Crystal record: MoTaV2Ge2 (P4mm)

MoTaV2Ge2 was modelled from TiTaV2Ge2 (P4mm) by replacing Ti by Mo.

How was it computed?
Structure relaxed by r2SCAN in our DFT code. Relaxed separately: PBEsol (our DFT code).

Computing times, on virtual CPUs of a shared AMD EPYC server
Method | k-points | One run
r2SCAN (our DFT code) | 10×10×5 | 54 s on 1 CPU
PBEsol (our DFT code) | 10×10×5 | 31 s on 1 CPU
LAK (VASP) | 10×10×5 | not given
HSE06 (our DFT code) | 8×8×4 | 96 s on 2 CPUs
One run is the wall time to compute the 6-atom cell from scratch, at fixed geometry with those k-points, plus any analysis of its bands, orbitals and charges, which differs between methods.

A machine-learned potential finds that this structure, once disturbed, distorts and gains at least 21 meV per atom. The plasma energy is the unscreened one, from the bands' slopes on the Fermi surface, which was sampled on a fine grid of its own, and not on the k-mesh. It is not the plasmon's energy, which is shifted by transitions between bands. Among metals that have been measured, Drude fits to optical data mostly come within 10% of such values for simple and noble metals. They are up to about 40% lower for transition metals and their compounds, and lower still for strongly correlated ones. The mean over directions is a root mean square. Spin-orbit coupling can matter with Ta: in tests on metals with 5d elements, it lowered the plasma energy by 5% typically and 17% at most. The product ρλ of resistivity and mean free path follows from the Fermi surface alone, which was sampled on a fine grid of its own, and not on the k-mesh. It assumes one mean free path λ for all electrons, and gives neither ρ nor λ by itself. The smaller it is, the less resistivity a thin film's or wire's surfaces add. As a guide to real films it is rough: among metals that have been measured, fits to resistivity against thickness match it for some, and are larger for most, at times tenfold. The mean over directions is a harmonic one, and can be far from the value in any one direction: here the values in the basal plane and along c differ by a factor of up to 1.5. Spin-orbit coupling can matter with Ta: in tests on W and Pt, it raised ρλ by 10 to 25%.

Where are the atoms?
{"space_group": "P4mm (No. 99)", "abc_angstrom": [3.569, 3.569, 6.993], "angles": [90, 90, 90], "sites": [["Mo", "1a", 0, 0, 0.9963], ["V", "2c", 0, 0.5, 0.6342], ["Ge", "1a", 0, 0, 0.3732], ["Ge", "1b", 0.5, 0.5, 0.8957], ["Ta", "1b", 0.5, 0.5, 0.2775]]}

What does the calculation predict?
Property | Method and value
Formation energy (eV/atom) | r2SCAN gives −0.292, PBEsol gives −0.298
Volume per atom (Å³) | r2SCAN gives 14.84, PBEsol gives 14.60
Drude plasma energy (mean over directions), in eV | r2SCAN gives 3.87, PBEsol gives 3.79
Resistivity times mean free path, ρλ (mean over directions), in 10⁻¹⁶ Ω m² | r2SCAN gives 11.0, PBEsol gives 10.6

It has no band gap in r2SCAN, and the states at the Fermi level are mainly V d and Mo d. It has none in HSE06 either.

What is known of its stability?
At 0 K, PBEsol finds it unstable against strain.